Relaxed structures: RbO4I

Hydrostatic pressure was applied to RbO4I. The atoms and the lattice relaxed at each pressure.

RbO4I (F-43m), at 1.5 GPa, relaxed in PBE (GPAW) (doubtful):
{"group": "F-43m", "cell": {"a": 8.232}, "sites": [["I", "4c", 0.25, 0.25, 0.25], ["O", "16e", 0.1217, 0.1217, 0.1217], ["Rb", "4d", 0.25, 0.25, 0.75]]}

RbO4I (F-43m), at 3 GPa, relaxed in PBE (GPAW) (doubtful):
{"group": "F-43m", "cell": {"a": 8.056}, "sites": [["I", "4c", 0.25, 0.25, 0.25], ["O", "16e", 0.1192, 0.1192, 0.1192], ["Rb", "4d", 0.25, 0.25, 0.75]]}

RbO4I (F-43m), at 6 GPa, relaxed in PBE (GPAW) (doubtful):
{"group": "F-43m", "cell": {"a": 7.838}, "sites": [["I", "4c", 0.25, 0.25, 0.25], ["O", "16e", 0.1161, 0.1161, 0.1161], ["Rb", "4d", 0.25, 0.25, 0.75]]}
